Relaxed structures: BaZrGe2

Films of BaZrGe2 with (100) faces were cut to different thicknesses. Each has the bulk's composition, and bare surfaces. Indices refer to the conventional cell of the ordered crystal (Pmn21). The in-plane lattice was held at the bulk's, and all atoms relaxed.

The (100) surface of BaZrGe2 (Pmn21), 3.9 Å film, relaxed in LDA (Quantum ESPRESSO):
8
Lattice="8.6433 0 0 0 5.4749 0 0 0 14.9389" pbc="T T F"
Ba 4.814 0.719 6.117
Ge 1.693 4.528 6.547
Ge 6.524 3.528 6.669
Zr 0.377 2.174 6.766
Zr 8.266 4.912 8.173
Ge 2.119 0.791 8.27
Ge 6.951 1.791 8.392
Ba 3.829 3.457 8.822

The (100) surface of BaZrGe2 (Pmn21), 5.8 Å film, relaxed in LDA (Quantum ESPRESSO):
12
Lattice="8.6433 0 0 0 5.4749 0 0 0 16.8779" pbc="T T F"
Ba 5.017 0.573 5.98
Ge 6.682 3.296 6.449
Ge 1.299 4.98 6.359
Zr 0.497 2.244 6.821
Ge 2.138 0.719 8.439
Ge 6.907 1.775 8.439
Ba 3.816 3.468 8.439
Zr 8.139 4.702 8.439
Zr 0.497 2.244 10.057
Ge 6.682 3.296 10.429
Ge 1.299 4.98 10.519
Ba 5.017 0.573 10.898

The (100) surface of BaZrGe2 (Pmn21), 7.8 Å film, relaxed in LDA (Quantum ESPRESSO):
16
Lattice="8.6433 0 0 0 5.4749 0 0 0 18.8168" pbc="T T F"
Ba 5.265 0.595 5.922
Ge 1.291 5.022 6.37
Ge 6.778 3.337 6.476
Zr 0.542 2.245 6.871
Ba 3.825 3.442 8.174
Ge 6.98 1.787 8.433
Ge 2.183 0.724 8.465
Zr 8.214 4.747 8.558
Zr 0.429 2.01 10.259
Ge 6.46 3.462 10.352
Ge 1.663 4.524 10.384
Ba 4.819 0.705 10.643
Zr 8.101 4.982 11.945
Ge 1.865 0.6 12.341
Ge 7.352 2.284 12.447
Ba 3.378 3.332 12.895
